Crystal record: As2SnSe5 (P1)

As2SnSe5 was modelled from Sb2SnSe5 (P1) by replacing Sb by As.

How was it computed?
Our DFT code relaxed the cell in rVV10, with our DFT code's soft PAW datasets, plane waves to 420 eV, Gaussian smearing of 0.02 eV. That geometry also served for the hybrid HSE06+D3(BJ) (VASP). A copy was also relaxed with the machine-learned potential PET-OMAD-S+D3(BJ).

Computing times, on virtual CPUs of a shared AMD EPYC server
Method | k-points | One run
rVV10 (our DFT code) | 4×5×4 | 67 s on 1 CPU
r2SCAN+D3(BJ) (our DFT code) | 4×5×4 | 61 s on 1 CPU
TM (VASP) | 4×5×4 | not given
B3PW91 (VASP) | 2×3×2 | not given
HSE06+D3(BJ) (VASP) | 2×3×2 | not given
PET-OMAD-S+D3(BJ) | n/a | under 1 s on 1 CPU
One run is the wall time to compute the 8-atom cell from scratch, at fixed geometry with those k-points, plus any analysis of its bands, orbitals and charges, which differs between methods.

The geometry comes from the rVV10 functional, which tends to make lattice constants too large, by up to about 3%.

Where are the atoms?
data_As2SnSe5
_symmetry_space_group_name_H-M 'P1'
_symmetry_Int_Tables_number 1
_cell_length_a 6.373
_cell_length_b 6.715
_cell_length_c 6.988
_cell_angle_alpha 69.68
_cell_angle_beta 63.16
_cell_angle_gamma 72.29
loop_
_atom_site_label
_atom_site_fract_x
_atom_site_fract_y
_atom_site_fract_z
Se1 0.5306 0.673 0.7135
Se2 0.9664 0.5988 0.2075
Se3 0.6124 0.213 0.2753
Se4 0.356 0.1342 0.9361
Se5 0.9757 0.0708 0.6077
Sn1 0.9764 0.0059 0.0009
As1 0.3979 0.9082 0.4041
As2 0.176 0.515 0.8387

What does the calculation predict?
Method | Band gap (eV) | Formation energy (eV/atom) | Volume per atom (Å³) | Bulk modulus (GPa)
rVV10 | 0.79 | −0.097 | 30.79 | 15
HSE06+D3(BJ) | 1.65 | n/a | n/a | n/a
PET-OMAD-S+D3(BJ) | n/a | −0.054 | 26.17 | 20

In rVV10 the gap is indirect; the valence edge is mainly Se p; the conduction edge is mainly Se p and Sn s.

What is known of its stability?
At 0 K, rVV10 finds no imaginary vibration at the zone centre.